Relaxed structures: NaBeAs

In NaBeAs, every As atom was replaced by P or Sb. Each began in the structure of NaBeAs, and the atoms and the lattice relaxed within its symmetry.

NaBeAs (P4/nmm), relaxed in mBEEF (VASP):
{"group": "P4/nmm", "origin": 2, "cell": {"a": 3.879, "c": 6.76}, "sites": [["As", "2c", 0.25, 0.25, 0.1948], ["Be", "2a", 0.25, 0.75, 0], ["Na", "2c", 0.25, 0.25, 0.6498]]}

NaBeAs (P4/nmm), relaxed in r2SCANh (VASP):
{"group": "P4/nmm", "origin": 2, "cell": {"a": 3.877, "c": 6.818}, "sites": [["As", "2c", 0.25, 0.25, 0.1947], ["Be", "2a", 0.25, 0.75, 0], ["Na", "2c", 0.25, 0.25, 0.6489]]}

NaBeP (P4/nmm), relaxed in r2SCAN (VASP):
{"group": "P4/nmm", "origin": 2, "cell": {"a": 3.759, "c": 6.643}, "sites": [["Be", "2a", 0.25, 0.75, 0], ["Na", "2c", 0.25, 0.25, 0.6485], ["P", "2c", 0.25, 0.25, 0.1889]]}

NaBeP (P4/nmm), relaxed in PBEsol (VASP):
{"group": "P4/nmm", "origin": 2, "cell": {"a": 3.741, "c": 6.66}, "sites": [["Be", "2a", 0.25, 0.75, 0], ["Na", "2c", 0.25, 0.25, 0.6475], ["P", "2c", 0.25, 0.25, 0.188]]}

NaBeP (P4/nmm), relaxed in mBEEF (VASP):
{"group": "P4/nmm", "origin": 2, "cell": {"a": 3.73, "c": 6.612}, "sites": [["Be", "2a", 0.25, 0.75, 0], ["Na", "2c", 0.25, 0.25, 0.6339], ["P", "2c", 0.25, 0.25, 0.1894]]}

NaBeP (P4/nmm), relaxed in r2SCANh (VASP):
{"group": "P4/nmm", "origin": 2, "cell": {"a": 3.754, "c": 6.652}, "sites": [["Be", "2a", 0.25, 0.75, 0], ["Na", "2c", 0.25, 0.25, 0.6504], ["P", "2c", 0.25, 0.25, 0.1886]]}

NaBeSb (P4/nmm), relaxed in r2SCANh (VASP):
{"group": "P4/nmm", "origin": 2, "cell": {"a": 4.197, "c": 7.223}, "sites": [["Be", "2a", 0.25, 0.75, 0], ["Na", "2c", 0.25, 0.25, 0.6574], ["Sb", "2c", 0.25, 0.25, 0.2034]]}

NaBeSb (P4/nmm), held on the lattice of NaBeAs, relaxed in r2SCAN (VASP):
{"group": "P4/nmm", "origin": 2, "cell": {"a": 3.889, "c": 6.824}, "sites": [["Be", "2a", 0.25, 0.75, 0], ["Na", "2c", 0.25, 0.25, 0.6491], ["Sb", "2c", 0.25, 0.25, 0.2162]]}

NaBeSb (P4/nmm), held on the lattice of NaBeAs, relaxed in r2SCANh (VASP):
{"group": "P4/nmm", "origin": 2, "cell": {"a": 3.879, "c": 6.824}, "sites": [["Be", "2a", 0.25, 0.75, 0], ["Na", "2c", 0.25, 0.25, 0.6473], ["Sb", "2c", 0.25, 0.25, 0.2155]]}
